Relaxed structures: YAu2Si2

In YAu2Si2, every Y atom was replaced by La, Ce, Gd or Lu. Each began in the structure of YAu2Si2, and the atoms and the lattice relaxed within its symmetry.

YAu2Si2 (I4/mmm), relaxed in PBEsol (VASP):
{"group": "I4/mmm", "cell": {"a": 4.209, "c": 10.153}, "sites": [["Au", "4d", 0, 0.5, 0.25], ["Si", "4e", 0, 0, 0.3873], ["Y", "2a", 0, 0, 0]]}

YAu2Si2 (I4/mmm), relaxed in TM (VASP):
{"group": "I4/mmm", "cell": {"a": 4.185, "c": 10.251}, "sites": [["Au", "4d", 0, 0.5, 0.25], ["Si", "4e", 0, 0, 0.3889], ["Y", "2a", 0, 0, 0]]}

LaAu2Si2 (I4/mmm), relaxed in PBEsol (VASP):
{"group": "I4/mmm", "cell": {"a": 4.32, "c": 10.204}, "sites": [["Au", "4d", 0, 0.5, 0.25], ["La", "2a", 0, 0, 0], ["Si", "4e", 0, 0, 0.3844]]}

LaAu2Si2 (I4/mmm), relaxed in TM (VASP):
{"group": "I4/mmm", "cell": {"a": 4.303, "c": 10.283}, "sites": [["Au", "4d", 0, 0.5, 0.25], ["La", "2a", 0, 0, 0], ["Si", "4e", 0, 0, 0.3858]]}

LuAu2Si2 (I4/mmm), relaxed in PBEsol (VASP):
{"group": "I4/mmm", "cell": {"a": 4.179, "c": 10.117}, "sites": [["Au", "4d", 0, 0.5, 0.25], ["Lu", "2a", 0, 0, 0], ["Si", "4e", 0, 0, 0.3882]]}

LuAu2Si2 (I4/mmm), relaxed in LDA (GPAW):
{"group": "I4/mmm", "cell": {"a": 4.172, "c": 10.002}, "sites": [["Au", "4d", 0, 0.5, 0.25], ["Lu", "2a", 0, 0, 0], ["Si", "4e", 0, 0, 0.388]]}

LuAu2Si2 (I4/mmm), relaxed in r2SCAN (our DFT code):
{"group": "I4/mmm", "cell": {"a": 4.206, "c": 10.16}, "sites": [["Au", "4d", 0, 0.5, 0.25], ["Lu", "2a", 0, 0, 0], ["Si", "4e", 0, 0, 0.3888]]}

LuAu2Si2 (I4/mmm), relaxed in TM (VASP):
{"group": "I4/mmm", "cell": {"a": 4.145, "c": 10.216}, "sites": [["Au", "4d", 0, 0.5, 0.25], ["Lu", "2a", 0, 0, 0], ["Si", "4e", 0, 0, 0.39]]}
